Crystal record: K8Ag2Au2Bi3Sb (Cm)

K8Ag2Au2Bi3Sb was modelled from K4AgAuSb2 (C2/m; itself made from K2AuSb by substitution) by replacing 75% of the Sb by Bi in an ordered pattern.

How was it computed?
The geometry is from PBE (VASP, 450 eV cutoff) under symmetry constraints. Single-point runs followed with the hybrid HSE06@PBE (GPAW). Values from the machine-learned potential PET-OMat-S+D3(BJ) follow a separate relaxation.

Computing times, on virtual CPUs of a shared server
Method | k-points | One run
PBE (VASP) | 3×3×3 | not given
r2SCAN (VASP) | 3×3×3 | not given
HSE06@PBE (GPAW) | 2×2×2 | 5.1 min on 6 CPUs
PET-OMat-S+D3(BJ) | n/a | under 1 s on 1 CPU
One run is the wall time to compute the 16-atom cell from scratch, at fixed geometry with those k-points, plus any analysis of its bands, orbitals and charges, which differs between methods.

Spin-orbit coupling is left out of the properties listed below, though the crystal holds Bi.

What does the calculation predict?
Method | Band gap (eV) | Formation energy (eV/atom) | Volume per atom (Å³) | Bulk modulus (GPa)
PBE | 0.92 | −0.411 | 36.31 | n/a
HSE06@PBE | 1.45 | n/a | n/a | n/a
PET-OMat-S+D3(BJ) | n/a | −0.367 | 33.65 | 19

In PBE the gap is indirect.

What is known of its stability?
At 0 K, PET-OMat-S+D3(BJ) finds no imaginary vibration in a supercell of 32 atoms.

Where are the atoms?
data_K8Ag2Au2Bi3Sb
_symmetry_space_group_name_H-M 'Cm'
_symmetry_Int_Tables_number 8
_cell_length_a 15.412
_cell_length_b 10.759
_cell_length_c 8.239
_cell_angle_alpha 90
_cell_angle_beta 121.74
_cell_angle_gamma 90
loop_
_atom_site_label
_atom_site_fract_x
_atom_site_fract_y
_atom_site_fract_z
K1 0.1271 0.3275 0.2852
K2 0.1271 0.1748 0.7904
K3 0.3714 0.3283 0.2077
K4 0.3744 0.1717 0.7106
Ag1 0.0006 0 0.0017
Ag2 0.5021 0 0.5051
Bi1 0.8744 0 0.6036
Bi2 0.3765 0 0.1053
Sb1 0.6247 0 0.8929
Bi3 0.1243 0 0.4007
Au1 0.748 0 0.7523
Au2 0.2495 0 0.2507